Relaxed structures from a DFT study of interstitial K in HfO2 (Pca21)

They can include metastable forms and reference structures, such as a clean host or a free molecule. Learned potentials proposed many of the starting structures, and made any amorphous part.

A periodic cell (Hf32KO64, charge -1), relaxed in r2SCAN:
97
Lattice="10.4923 0 0 5.2462 -10.0601 0 5.2462 0 -10.1175" pbc="T T T"
Hf 15.919 -8.883 -10.074
Hf 10.662 -8.849 -10.055
Hf 13.3 -6.171 -10.084
Hf 10.584 -3.801 -10.04
Hf 15.949 -3.813 -10.033
O 14.592 -10.046 -8.874
O 17.109 -5.292 -8.874
O 19.809 -9.83 -8.781
O 11.915 -5.258 -8.807
O 9.319 -4.965 -8.823
O 14.546 -4.809 -8.788
O 6.787 -0.287 -8.768
O 12.008 -0.161 -8.835
O 8.634 -2.465 -8.702
O 11.194 -7.892 -8.281
O 8.555 -7.211 -8.288
O 13.839 -7.199 -8.334
O 11.22 -2.901 -8.295
O 13.78 -2.179 -8.263
O 16.409 -7.936 -8.237
O 6.074 -2.839 -8.232
Hf 15.537 -6.237 -7.555
Hf 7.714 -4.1 -7.577
Hf 12.937 -3.878 -7.577
Hf 10.539 -1.152 -7.576
Hf 18.214 -8.865 -7.535
Hf 10.332 -6.237 -7.526
Hf 4.947 -1.18 -7.543
Hf 12.922 -8.743 -7.418
Hf 7.809 -1.405 -7.16
O 14.387 -9.873 -6.379
O 6.308 -0.043 -6.362
O 9.007 -9.889 -6.275
O 6.44 -5.343 -6.306
O 11.685 -5.195 -6.293
O 9.064 -4.954 -6.274
O 14.317 -4.838 -6.28
O 9.661 -2.383 -6.151
O 11.715 -0.182 -6.248
O 7.039 -2.984 -5.946
O 14.954 -7.226 -5.761
O 12.349 -2.81 -5.799
O 7.134 -7.9 -5.709
O 12.354 -7.787 -5.711
O 9.73 -7.23 -5.745
O 4.486 -2.163 -5.721
Hf 5.437 -3.845 -5.06
Hf 10.609 -3.818 -5.095
Hf 10.638 -8.864 -4.976
Hf 15.846 -8.915 -5.006
Hf 7.989 -6.223 -4.984
Hf 13.272 -6.138 -4.976
Hf 13.243 -1.151 -4.999
K 8.036 -1.423 -4.518
O 9.199 -9.789 -3.781
O 6.613 -5.173 -3.766
O 11.87 -5.119 -3.783
O 14.507 -4.776 -3.756
O 9.22 -4.699 -3.748
O 11.897 -0.126 -3.736
O 11.741 -10.024 -3.645
O 14.617 -9.734 -3.586
O 11.115 -2.726 -3.351
O 6.04 -2.757 -3.3
O 5.974 -7.789 -3.241
O 11.207 -7.714 -3.22
O 8.568 -7.104 -3.176
O 13.805 -7.124 -3.189
O 3.319 -2.116 -3.221
Hf 5.102 -1.08 -2.567
Hf 7.677 -8.802 -2.517
Hf 12.946 -8.846 -2.477
Hf 5.069 -6.148 -2.505
Hf 10.314 -6.107 -2.488
Hf 12.921 -3.805 -2.531
Hf 7.651 -3.823 -2.369
O 8.574 -2.06 -2.361
Hf 10.357 -1.094 -2.373
O 9.125 -9.784 -1.283
O 11.707 -5.158 -1.254
O 6.419 -5.172 -1.225
O 3.79 -4.803 -1.237
O 9.092 -4.774 -1.179
O 6.473 -0.192 -1.197
O 1.262 -0.096 -1.203
O 14.36 -9.759 -1.142
O 4.575 -2.161 -0.853
O 12.355 -2.777 -0.841
O 12.395 -7.871 -0.675
O 7.162 -7.824 -0.695
O 4.553 -7.177 -0.693
O 9.812 -7.16 -0.675
O 7.124 -2.935 -0.511
O 9.974 -2.009 -0.368
Hf 2.869 -1.151 -0.139
Hf 13.301 -6.214 -0.007
Hf 8.086 -1.203 -0.049

A periodic cell (Hf32KO64, charge -1, atomic moments summing to 1.8 μB), relaxed in r2SCAN:
97
Lattice="10.4923 0 0 5.2462 -10.0601 0 5.2462 0 -10.1175" pbc="T T T"
Hf 15.906 -8.895 -10.064
Hf 10.661 -8.849 -10.057
Hf 13.293 -6.166 -10.094
Hf 15.94 -3.807 -10.051
Hf 10.577 -3.802 -10.032
O 17.101 -5.303 -8.881
O 9.348 -0.051 -8.862
O 19.805 -9.826 -8.774
O 11.919 -5.26 -8.808
O 9.321 -5.002 -8.835
O 14.543 -4.81 -8.793
O 6.775 -0.23 -8.765
O 12.012 -0.161 -8.828
O 8.66 -2.567 -8.712
O 11.183 -7.875 -8.281
O 8.542 -7.214 -8.283
O 13.842 -7.196 -8.342
O 11.235 -2.911 -8.293
O 6.071 -2.825 -8.284
O 13.787 -2.176 -8.256
O 16.397 -7.941 -8.235
Hf 15.534 -6.238 -7.553
Hf 7.71 -4.144 -7.607
Hf 12.944 -3.882 -7.577
Hf 4.937 -1.169 -7.55
Hf 10.571 -1.175 -7.551
Hf 18.205 -8.86 -7.529
Hf 10.333 -6.237 -7.516
Hf 12.914 -8.697 -7.412
Hf 7.836 -1.381 -7.24
O 9.012 -9.892 -6.275
O 14.371 -9.822 -6.346
O 6.446 -5.34 -6.308
O 11.688 -5.191 -6.293
O 9.056 -4.941 -6.282
O 14.327 -4.832 -6.286
O 6.325 -0.062 -6.328
O 11.713 -0.176 -6.23
O 9.701 -2.348 -6.097
O 7.065 -2.966 -6.017
O 14.953 -7.21 -5.758
O 12.37 -2.813 -5.792
O 7.129 -7.896 -5.709
O 12.346 -7.776 -5.711
O 9.728 -7.224 -5.739
O 4.5 -2.156 -5.726
Hf 5.458 -3.829 -5.07
Hf 10.619 -3.808 -5.085
Hf 10.635 -8.865 -4.971
Hf 15.831 -8.906 -5.003
Hf 7.992 -6.227 -4.981
Hf 13.277 -6.123 -4.975
Hf 13.242 -1.153 -4.994
K 8.02 -1.409 -4.536
O 9.195 -9.789 -3.775
O 6.619 -5.166 -3.773
O 11.877 -5.117 -3.78
O 14.518 -4.77 -3.768
O 9.224 -4.701 -3.751
O 11.893 -0.127 -3.732
O 11.729 -10.019 -3.624
O 14.612 -9.729 -3.571
O 6.045 -2.751 -3.314
O 11.119 -2.728 -3.337
O 5.974 -7.785 -3.236
O 11.209 -7.711 -3.223
O 8.566 -7.108 -3.172
O 13.803 -7.118 -3.19
O 3.324 -2.12 -3.226
Hf 5.092 -1.085 -2.557
Hf 7.673 -8.809 -2.509
Hf 12.948 -8.843 -2.473
Hf 5.07 -6.142 -2.51
Hf 10.313 -6.11 -2.487
Hf 12.923 -3.804 -2.531
Hf 7.648 -3.821 -2.37
O 8.568 -2.058 -2.362
Hf 10.354 -1.092 -2.374
O 9.118 -9.79 -1.269
O 11.71 -5.172 -1.254
O 6.417 -5.175 -1.228
O 3.789 -4.804 -1.242
O 9.091 -4.772 -1.184
O 6.468 -0.2 -1.187
O 1.254 -0.101 -1.2
O 14.352 -9.758 -1.133
O 12.351 -2.791 -0.839
O 4.571 -2.167 -0.849
O 12.382 -7.884 -0.67
O 7.156 -7.826 -0.689
O 4.546 -7.183 -0.703
O 9.807 -7.166 -0.674
O 7.12 -2.936 -0.513
O 9.965 -2.004 -0.371
Hf 2.859 -1.173 -0.12
Hf 13.301 -6.23 -0.022
Hf 8.08 -1.204 -0.046

A periodic cell (Hf32KO64, charge -2, atomic moments summing to 0.9 μB), relaxed in r2SCAN:
97
Lattice="10.4923 0 0 5.2462 -10.0601 0 5.2462 0 -10.1175" pbc="T T T"
Hf 15.91 -8.866 -10.104
Hf 13.258 -1.202 -10.076
Hf 13.414 -6.163 -10.046
O 17.346 -5.104 -8.963
O 19.731 -9.843 -8.852
O 11.818 -5.291 -8.867
O 9.303 -4.852 -8.891
O 14.149 -4.442 -8.939
O 14.501 -9.805 -8.825
O 6.584 -0.307 -8.844
O 11.839 -0.164 -8.801
O 16.535 -7.736 -8.499
O 8.583 -2.192 -8.372
O 8.569 -7.198 -8.301
O 13.839 -7.151 -8.294
O 11.154 -2.87 -8.312
O 11.111 -7.96 -8.248
O 5.882 -2.922 -8.236
O 13.691 -2.044 -8.198
Hf 15.562 -5.842 -8.031
Hf 12.779 -8.969 -7.682
Hf 18.186 -8.875 -7.595
Hf 10.319 -6.194 -7.639
Hf 12.842 -3.853 -7.56
Hf 7.73 -3.837 -7.621
Hf 5.002 -1.224 -7.581
Hf 10.278 -1.189 -7.533
K 15.188 -8.182 -6.692
O 8.76 -0.126 -6.476
O 6.487 -5.209 -6.43
O 14.337 -4.959 -6.361
O 9.11 -4.824 -6.385
O 8.981 -9.866 -6.288
O 11.688 -5.211 -6.333
O 6.291 -0.133 -6.333
O 11.575 -0.141 -6.198
O 7.127 -7.85 -5.797
O 12.595 -7.887 -5.796
O 9.81 -7.192 -5.815
O 7.148 -2.863 -5.799
O 4.515 -2.21 -5.764
O 9.771 -2.228 -5.776
O 12.397 -2.834 -5.73
Hf 8.038 -6.155 -5.165
Hf 5.41 -3.929 -5.132
Hf 10.67 -3.861 -5.077
Hf 10.646 -8.869 -5.049
Hf 8.007 -1.247 -5.009
Hf 13.306 -1.175 -4.999
Hf 13.309 -6.19 -4.946
O 15.244 -7 -4.673
Hf 16.256 -8.816 -4.5
O 6.657 -5.221 -3.865
O 9.262 -4.83 -3.867
O 9.439 -9.913 -3.768
O 14.656 -9.873 -3.807
O 11.885 -5.193 -3.834
O 14.461 -4.705 -3.798
O 6.737 -0.177 -3.788
O 12.162 -0.109 -3.612
O 8.552 -7.214 -3.434
O 11.233 -7.861 -3.337
O 5.99 -2.86 -3.332
O 11.21 -2.832 -3.269
O 3.345 -2.167 -3.214
O 8.605 -2.188 -3.204
O 13.64 -7.072 -2.928
O 6.09 -7.95 -2.732
Hf 5.02 -6.196 -2.601
Hf 10.302 -6.198 -2.629
Hf 12.927 -8.889 -2.494
Hf 7.677 -3.891 -2.545
Hf 12.934 -3.852 -2.522
Hf 5.112 -1.24 -2.512
Hf 10.331 -1.247 -2.394
Hf 7.958 -8.713 -2.192
O 11.724 -5.331 -1.357
O 9.109 -4.885 -1.378
O 14.311 -9.877 -1.262
O 6.452 -5.22 -1.347
O 3.846 -4.857 -1.294
O 9.116 -10.049 -1.208
O 9.568 -7.534 -1.158
O 1.221 -0.206 -1.199
O 6.456 -0.202 -1.247
O 7.138 -2.857 -0.757
O 12.365 -2.885 -0.76
O 12.375 -7.941 -0.722
O 4.568 -7.187 -0.66
O 4.527 -2.27 -0.74
O 9.731 -2.168 -0.659
O 7.232 -7.987 -0.397
Hf 13.293 -6.244 -0.067
Hf 5.39 -8.897 -0.012
Hf 10.612 -4.035 -0.004
Hf 5.422 -3.935 -0.028
Hf 2.766 -1.264 -0.012

A periodic cell (Hf32KO64, charge -3), relaxed in r2SCAN:
97
Lattice="10.4923 0 0 5.2462 -10.0601 0 5.2462 0 -10.1175" pbc="T T T"
Hf 15.874 -8.91 -10.055
Hf 13.278 -6.167 -10.069
Hf 18.545 -6.239 -10.105
Hf 15.955 -3.81 -10.063
Hf 10.658 -8.874 -10.045
Hf 10.54 -3.739 -9.964
O 17.121 -5.274 -8.867
O 19.754 -9.819 -8.782
O 11.951 -5.227 -8.788
O 9.366 -5.064 -8.835
O 14.574 -4.798 -8.782
O 8.834 -2.66 -8.807
O 11.952 -0.171 -8.83
O 6.654 -0.124 -8.825
O 9.242 -0.019 -8.817
O 6.151 -2.771 -8.391
O 11.185 -7.834 -8.296
O 8.531 -7.231 -8.252
O 13.852 -7.173 -8.32
O 11.299 -2.891 -8.254
O 13.831 -2.181 -8.271
O 16.391 -7.941 -8.226
Hf 7.761 -4.063 -7.596
Hf 12.984 -3.861 -7.564
Hf 18.191 -8.887 -7.533
Hf 10.351 -6.237 -7.492
Hf 15.558 -6.227 -7.547
Hf 10.492 -1.184 -7.527
Hf 5.01 -1.131 -7.541
Hf 12.914 -8.74 -7.429
Hf 7.783 -1.364 -7.419
O 9.032 -9.858 -6.266
O 14.417 -9.799 -6.338
O 6.47 -5.357 -6.291
O 11.716 -5.201 -6.282
O 9.077 -4.934 -6.264
O 14.358 -4.826 -6.272
O 6.349 -0.016 -6.323
O 11.728 -0.202 -6.24
O 9.735 -2.387 -6.068
O 7.013 -2.964 -6.036
O 12.409 -2.842 -5.756
O 7.139 -7.912 -5.701
O 12.36 -7.772 -5.694
O 9.741 -7.209 -5.707
O 14.981 -7.192 -5.731
O 4.512 -2.144 -5.735
Hf 5.471 -3.827 -5.072
Hf 10.634 -3.834 -5.07
Hf 10.648 -8.86 -4.97
Hf 15.835 -8.921 -5.016
Hf 7.992 -6.226 -4.985
Hf 13.297 -6.136 -4.974
Hf 13.26 -1.153 -5.015
K 8.002 -1.368 -4.636
O 9.189 -9.791 -3.771
O 6.627 -5.165 -3.76
O 11.886 -5.144 -3.768
O 11.888 -0.141 -3.752
O 14.526 -4.784 -3.747
O 9.231 -4.728 -3.742
O 11.727 -10.02 -3.618
O 14.606 -9.727 -3.572
O 11.125 -2.751 -3.333
O 6.033 -2.745 -3.323
O 3.324 -2.136 -3.256
O 5.966 -7.786 -3.228
O 11.197 -7.724 -3.194
O 8.553 -7.122 -3.163
O 13.792 -7.126 -3.176
Hf 5.071 -1.083 -2.555
Hf 12.939 -8.851 -2.458
Hf 7.659 -8.828 -2.501
Hf 5.066 -6.149 -2.48
Hf 10.294 -6.122 -2.473
Hf 12.93 -3.817 -2.539
O 8.563 -2.088 -2.456
Hf 7.623 -3.818 -2.364
Hf 10.333 -1.111 -2.398
O 9.121 -9.758 -1.249
O 6.386 -5.162 -1.207
O 11.695 -5.191 -1.25
O 3.759 -4.808 -1.218
O 9.061 -4.782 -1.178
O 6.459 -0.197 -1.184
O 1.214 -0.087 -1.243
O 14.328 -9.783 -1.137
O 12.326 -2.808 -0.876
O 4.579 -2.158 -0.889
O 7.144 -7.812 -0.694
O 4.521 -7.199 -0.704
O 9.802 -7.158 -0.652
O 12.365 -7.894 -0.646
O 7.104 -2.909 -0.523
O 9.931 -2.026 -0.425
Hf 2.82 -1.217 -0.082
Hf 8.069 -1.196 -0.014

A periodic cell (Hf32KO64, charge -3, atomic moments summing to 1.6 μB), relaxed in r2SCAN:
97
Lattice="10.4923 0 0 5.2462 -10.0601 0 5.2462 0 -10.1175" pbc="T T T"
Hf 15.905 -8.883 -10.053
Hf 10.645 -8.836 -10.052
Hf 18.515 -6.153 -10.107
Hf 13.288 -6.148 -10.078
Hf 16.047 -3.826 -10.009
Hf 10.542 -3.747 -9.991
O 19.766 -9.815 -8.782
O 16.994 -5.472 -8.783
O 11.915 -5.249 -8.796
O 9.341 -5.035 -8.835
O 14.527 -4.795 -8.789
O 8.79 -2.572 -8.781
O 6.686 -0.2 -8.807
O 11.97 -0.185 -8.835
O 9.245 0.001 -8.828
O 11.174 -7.869 -8.284
O 13.831 -7.191 -8.336
O 11.271 -2.9 -8.263
O 6.137 -2.801 -8.311
O 13.809 -2.173 -8.252
O 16.356 -8.005 -8.19
O 8.531 -7.223 -8.246
Hf 7.694 -4.131 -7.666
Hf 12.966 -3.875 -7.577
Hf 10.503 -1.171 -7.552
Hf 18.186 -8.875 -7.533
Hf 10.338 -6.24 -7.507
Hf 15.51 -6.249 -7.535
Hf 4.977 -1.137 -7.547
Hf 12.911 -8.748 -7.431
Hf 7.783 -1.398 -7.337
O 9.021 -9.875 -6.276
O 14.396 -9.834 -6.347
O 6.45 -5.364 -6.272
O 11.708 -5.206 -6.292
O 9.066 -4.938 -6.298
O 14.345 -4.837 -6.276
O 6.332 -0.027 -6.336
O 11.72 -0.212 -6.235
O 9.732 -2.371 -6.094
O 7.05 -2.99 -6.021
O 12.41 -2.846 -5.765
O 7.141 -7.92 -5.69
O 12.359 -7.776 -5.702
O 9.739 -7.212 -5.713
O 14.963 -7.221 -5.708
O 4.52 -2.151 -5.737
Hf 5.481 -3.831 -5.072
Hf 10.624 -3.83 -5.102
Hf 15.838 -8.935 -5.003
Hf 10.654 -8.85 -4.968
Hf 7.99 -6.214 -4.999
Hf 13.289 -6.139 -4.972
Hf 13.258 -1.157 -5.015
K 8.031 -1.397 -4.589
O 9.209 -9.785 -3.779
O 6.63 -5.164 -3.75
O 11.878 -5.133 -3.777
O 14.527 -4.781 -3.762
O 9.229 -4.711 -3.762
O 11.912 -0.136 -3.736
O 11.754 -10.012 -3.628
O 14.63 -9.745 -3.556
O 11.119 -2.739 -3.369
O 6.053 -2.74 -3.321
O 3.348 -2.126 -3.26
O 5.966 -7.784 -3.228
O 11.201 -7.716 -3.204
O 8.561 -7.107 -3.176
O 13.794 -7.12 -3.173
Hf 12.931 -3.796 -2.561
Hf 5.102 -1.073 -2.57
Hf 7.665 -8.799 -2.51
Hf 5.064 -6.139 -2.484
Hf 10.301 -6.104 -2.482
Hf 12.951 -8.839 -2.443
Hf 7.643 -3.824 -2.356
O 8.578 -2.078 -2.403
Hf 10.369 -1.133 -2.354
O 9.122 -9.769 -1.269
O 11.722 -5.185 -1.26
O 6.393 -5.153 -1.207
O 3.788 -4.761 -1.246
O 9.077 -4.797 -1.199
O 6.471 -0.192 -1.19
O 1.237 -0.053 -1.218
O 14.344 -9.774 -1.13
O 12.327 -2.701 -0.956
O 4.583 -2.137 -0.883
O 7.143 -7.795 -0.699
O 4.515 -7.171 -0.7
O 9.801 -7.164 -0.665
O 12.364 -7.874 -0.649
O 7.107 -2.919 -0.513
O 9.962 -2.021 -0.379
Hf 2.853 -1.163 -0.129
Hf 8.092 -1.209 -0.023

A periodic cell (Hf32KO64, charge -2, atomic moments summing to 0.9 μB), relaxed in r2SCAN:
97
Lattice="10.4923 0 0 5.2462 -10.0601 0 5.2462 0 -10.1175" pbc="T T T"
Hf 15.895 -8.894 -10.062
Hf 13.286 -6.169 -10.073
Hf 18.548 -6.229 -10.109
Hf 10.664 -8.866 -10.047
Hf 10.551 -3.76 -9.992
Hf 15.955 -3.809 -10.046
O 17.119 -5.276 -8.866
O 19.774 -9.823 -8.779
O 11.937 -5.242 -8.793
O 9.351 -5.03 -8.824
O 14.565 -4.801 -8.782
O 8.767 -2.598 -8.789
O 6.698 -0.193 -8.814
O 11.973 -0.168 -8.835
O 9.269 -0.018 -8.831
O 11.188 -7.863 -8.289
O 8.541 -7.226 -8.265
O 13.849 -7.184 -8.326
O 11.27 -2.896 -8.273
O 6.126 -2.789 -8.322
O 13.809 -2.18 -8.266
O 16.395 -7.942 -8.232
Hf 7.749 -4.075 -7.582
Hf 12.962 -3.871 -7.566
Hf 18.198 -8.877 -7.533
Hf 10.345 -6.243 -7.503
Hf 15.549 -6.231 -7.547
Hf 4.969 -1.151 -7.543
Hf 10.523 -1.173 -7.544
Hf 12.919 -8.743 -7.424
Hf 7.795 -1.385 -7.341
O 9.018 -9.877 -6.272
O 14.407 -9.835 -6.349
O 6.458 -5.349 -6.296
O 11.702 -5.199 -6.285
O 9.071 -4.948 -6.263
O 14.34 -4.832 -6.274
O 6.329 -0.03 -6.346
O 11.722 -0.195 -6.241
O 9.698 -2.395 -6.121
O 7.021 -2.967 -5.997
O 12.381 -2.829 -5.772
O 7.135 -7.908 -5.705
O 12.36 -7.78 -5.7
O 9.735 -7.221 -5.72
O 14.97 -7.205 -5.741
O 4.498 -2.153 -5.731
Hf 5.46 -3.833 -5.066
Hf 10.621 -3.827 -5.082
Hf 10.648 -8.859 -4.973
Hf 15.836 -8.918 -5.012
Hf 7.988 -6.226 -4.984
Hf 13.287 -6.136 -4.974
Hf 13.249 -1.154 -5.005
K 8.027 -1.394 -4.592
O 9.198 -9.788 -3.776
O 6.619 -5.169 -3.76
O 11.876 -5.133 -3.773
O 14.515 -4.777 -3.747
O 9.223 -4.71 -3.742
O 11.892 -0.13 -3.746
O 11.74 -10.021 -3.634
O 14.611 -9.728 -3.573
O 6.038 -2.748 -3.316
O 11.116 -2.736 -3.342
O 5.97 -7.785 -3.232
O 11.202 -7.721 -3.202
O 8.561 -7.112 -3.168
O 13.797 -7.123 -3.179
O 3.32 -2.124 -3.238
Hf 5.092 -1.081 -2.569
Hf 7.665 -8.812 -2.511
Hf 12.946 -8.847 -2.466
Hf 5.066 -6.146 -2.486
Hf 10.302 -6.113 -2.479
Hf 12.924 -3.812 -2.536
Hf 7.632 -3.82 -2.362
O 8.56 -2.067 -2.404
Hf 10.343 -1.103 -2.384
O 9.121 -9.776 -1.263
O 6.394 -5.162 -1.21
O 11.698 -5.173 -1.249
O 3.768 -4.802 -1.221
O 9.073 -4.778 -1.176
O 6.464 -0.191 -1.193
O 1.244 -0.095 -1.227
O 14.345 -9.77 -1.135
O 12.341 -2.787 -0.861
O 4.578 -2.156 -0.886
O 12.375 -7.885 -0.655
O 7.152 -7.818 -0.695
O 4.535 -7.191 -0.696
O 9.806 -7.162 -0.664
O 7.107 -2.919 -0.516
O 9.95 -2.018 -0.398
Hf 2.854 -1.184 -0.128
Hf 8.076 -1.201 -0.033

A periodic cell (Hf64KO128, charge +1), relaxed in r2SCAN:
193
Lattice="0 10.0601 10.1175 0 10.0601 -10.1175 -10.4923 10.0601 0" pbc="T T T"
O -6.442 15.263 -8.862
O -1.169 10.241 -8.82
O -3.828 14.89 -8.848
O -8.968 19.989 -8.741
O -1.903 12.907 -8.307
O -7.158 17.876 -8.272
Hf -0.186 8.862 -7.55
Hf -2.804 11.232 -7.562
Hf -5.415 13.907 -7.585
Hf -8.05 16.227 -7.582
O -1.489 10.233 -6.272
O -4.038 14.911 -6.325
O -6.662 15.278 -6.334
O -9.457 19.967 -6.153
O -0.744 7.858 -5.788
O -3.344 12.242 -5.773
O -5.951 12.919 -5.772
O -0.708 12.916 -5.803
O -8.602 17.279 -5.777
O -3.353 17.284 -5.803
O -5.985 17.948 -5.724
O -8.687 22.228 -5.309
Hf -5.09 11.225 -5.06
Hf -7.699 13.91 -5.068
Hf -2.459 13.926 -5.069
Hf -10.343 16.244 -5.073
Hf -2.492 8.849 -5.043
Hf -5.076 16.259 -5.048
Hf -7.721 18.933 -5.007
Hf -0.015 11.277 -4.843
O -1.205 5.194 -3.796
O -3.861 9.867 -3.806
O -6.48 10.258 -3.796
O -9.084 14.903 -3.828
O -3.832 14.897 -3.796
O -6.461 15.283 -3.822
O -1.226 15.269 -3.795
O -3.817 19.924 -3.786
O -6.459 20.314 -3.808
O -9.083 24.929 -3.815
O -1.283 10.177 -3.723
O -9.113 19.912 -3.72
O -7.164 12.935 -3.256
O -1.885 12.855 -3.323
O -9.794 17.274 -3.28
O -1.912 7.851 -3.24
O -4.535 12.218 -3.235
O -4.539 17.265 -3.245
O -1.908 17.948 -3.229
O -7.16 17.984 -3.241
O -7.198 23.003 -3.17
O -9.894 22.216 -3.024
Hf -8.068 16.323 -2.621
Hf -0.187 3.821 -2.54
Hf -2.796 6.19 -2.511
Hf -5.46 8.864 -2.54
Hf -0.159 8.875 -2.493
Hf -8.05 11.242 -2.545
Hf -2.79 11.206 -2.548
Hf -5.402 13.901 -2.544
Hf -0.176 13.935 -2.493
Hf -2.8 16.267 -2.525
Hf -5.399 18.96 -2.511
Hf -8.049 21.302 -2.502
O -9.31 15 -1.353
O -6.635 15.398 -1.36
O -1.413 5.204 -1.264
O -3.987 9.805 -1.296
O -4.038 14.905 -1.262
O -1.414 15.283 -1.27
O -4.014 19.913 -1.254
O -6.648 20.304 -1.271
O -9.276 24.957 -1.272
O -6.664 10.295 -1.249
O -1.402 10.259 -1.24
O -9.271 19.904 -1.218
O -8.67 12.42 -0.868
O -5.97 7.828 -0.791
O -3.296 12.245 -0.76
O -0.715 2.851 -0.718
O -3.309 7.177 -0.7
O -0.686 7.888 -0.715
O -0.704 12.949 -0.666
O -5.978 12.965 -0.744
O -3.318 17.25 -0.699
O -8.559 17.253 -0.731
O -0.696 17.945 -0.709
O -5.922 17.956 -0.705
O -8.546 22.265 -0.66
O -3.304 22.267 -0.687
O -5.927 22.972 -0.699
O -8.57 27.307 -0.718
Hf -7.776 14.195 -0.261
Hf -4.888 11.159 -0.068
Hf -2.463 3.847 0
Hf -5.071 6.179 -0.022
Hf -2.407 8.863 0.018
Hf -10.341 11.234 0.028
Hf -2.448 13.944 0.013
Hf -10.341 16.289 0.003
Hf -5.052 16.266 0.025
Hf -7.681 18.94 0.007
Hf -2.441 18.937 0.018
Hf -10.308 21.297 0.011
Hf -5.061 21.287 0.012
Hf -7.676 23.962 0.002
Hf -10.306 26.322 0.005
Hf -7.657 8.816 0.076
K -7.271 11.832 0.86
O -6.113 9.888 1.095
O -3.656 9.971 1.235
O -9.075 14.889 1.188
O -6.485 15.103 1.21
O -1.218 5.228 1.256
O -1.121 10.225 1.29
O -3.825 14.913 1.278
O -1.206 15.279 1.263
O -9.036 19.915 1.293
O -3.806 19.925 1.277
O -6.434 20.287 1.267
O -9.078 24.954 1.253
O -4.512 7.206 1.775
O -1.89 7.871 1.815
O -4.698 12.231 1.8
O -9.749 12.279 1.829
O -1.958 12.921 1.811
O -9.775 17.239 1.803
O -4.547 17.245 1.819
O -7.139 17.885 1.798
O -1.915 17.949 1.819
O -9.792 22.286 1.83
O -4.54 22.285 1.821
O -7.157 22.977 1.822
O -9.786 27.334 1.804
Hf -0.203 3.894 2.518
Hf -2.795 6.201 2.524
Hf -0.138 8.868 2.546
Hf -0.174 13.903 2.525
Hf -8.038 16.231 2.529
Hf -2.786 16.256 2.53
Hf -5.419 18.941 2.541
Hf -8.036 21.296 2.534
Hf -5.374 8.812 2.592
Hf -2.75 11.239 2.575
Hf -5.402 13.923 2.666
O -7.329 13.11 2.854
Hf -8.33 11.329 3.055
O -6.735 10.261 3.749
O -1.414 5.219 3.787
O -4.042 9.883 3.792
O -1.414 10.228 3.804
O -9.281 14.9 3.767
O -3.998 14.904 3.81
O -1.413 15.27 3.793
O -6.575 15.414 3.798
O -9.285 19.926 3.813
O -4.067 19.938 3.793
O -6.674 20.309 3.789
O -9.298 24.956 3.778
O -3.311 12.229 4.347
O -0.718 12.903 4.323
O -8.581 17.257 4.321
O -3.347 17.257 4.321
O -8.577 22.286 4.341
O -0.706 7.872 4.358
O -5.938 17.993 4.376
O -5.761 13.047 4.68
Hf -7.627 13.93 5.012
Hf -2.436 8.87 5.077
Hf -5.033 11.236 5.128
Hf -2.45 13.92 5.071
Hf -10.31 16.249 5.074
Hf -5.074 16.284 5.076
Hf -7.707 18.939 5.057
Hf -10.324 21.288 5.058
O -1.197 10.237 6.341
O -3.836 14.9 6.33
O -6.482 15.291 6.316
O -9.083 19.917 6.347
O -9.793 22.294 6.818
O -1.918 12.907 6.875
O -9.785 17.247 6.877
O -4.534 17.269 6.874
O -7.175 17.939 6.852
O -4.521 12.177 6.959
Hf -0.148 8.883 7.613
Hf -2.772 11.216 7.621
Hf -5.436 13.892 7.568
Hf -8.035 16.237 7.582
O -4.039 14.876 8.849
O -6.653 15.255 8.841
O -1.392 10.246 8.886
O -9.273 19.98 8.908
